SnPbSi2O8 (C2/m)

SnPbSi2O8 was modelled from SnGeSi2O8 (C2/m; itself made from GeO2 by substitution) by replacing Ge by Pb.

We optimised the atoms and lattice with plane-wave r2SCAN in our DFT code, keeping the symmetry. We then ran the hybrid HSE06 (our DFT code) on the result. For comparison we relaxed it with PBEsol (our DFT code).

Computing times, on virtual CPUs of a shared AMD EPYC server
Method | k-points | One run
r2SCAN (our DFT code) | 5×5×6 | 41 s on 1 CPU
PBEsol (our DFT code) | 5×5×6 | 21 s on 1 CPU
r2SCAN+rVV10 (our DFT code) | 5×5×6 | 21 s on 1 CPU
HSE06 (our DFT code) | 3×3×3 | 37 s on 1 CPU
B1WC (VASP) | 3×3×3 | not given
One run is the wall time to compute the 12-atom cell from scratch, at fixed geometry with those k-points, plus any analysis of its bands, orbitals and charges, which differs between methods.

Spin-orbit coupling is left out of the properties listed below, though the crystal holds Pb.

The crystal is monoclinic (C2/m). Its primitive cell in POSCAR format:
SnPbSi2O8
1.0
4.5327 -2.9877 0.0667
4.5327 2.9877 0.0667
0.0669 0 4.5488
O Si Pb Sn
8 2 1 1
Direct
0.338 0.338 0.661
0.6477 0.127 0.2237
0.1623 0.1623 0.3148
0.3523 0.873 0.7763
0.8377 0.8377 0.6852
0.127 0.6477 0.2237
0.662 0.662 0.339
0.873 0.3523 0.7763
0.5 0 0.5
0 0.5 0.5
0.5 0.5 0
0 0 0

Si has 6 O at 1.74 to 1.90 Å; Sn has 6 O at 2.02 to 2.08 Å; Pb has 6 O at 2.11 to 2.16 Å.

Band gap (eV): r2SCAN gives 1.65, HSE06 gives 2.76, PBEsol gives 0.95
Formation energy (eV/atom): r2SCAN gives −1.964, PBEsol gives −1.875
Volume per atom (Å³): r2SCAN gives 10.26, PBEsol gives 10.34
Bulk modulus (GPa): PBEsol gives 222
Harmonic-mean electron mass (m_e): r2SCAN gives 0.267, PBEsol gives 0.226
Harmonic-mean hole mass (m_e): r2SCAN gives 1.46, PBEsol gives 1.42

In r2SCAN the gap is direct; the valence edge is mainly O p.

At 0 K, r2SCAN finds it unstable, with imaginary vibration at the zone centre (down to 54i cm⁻¹), though PBEsol finds no imaginary vibration at the zone centre.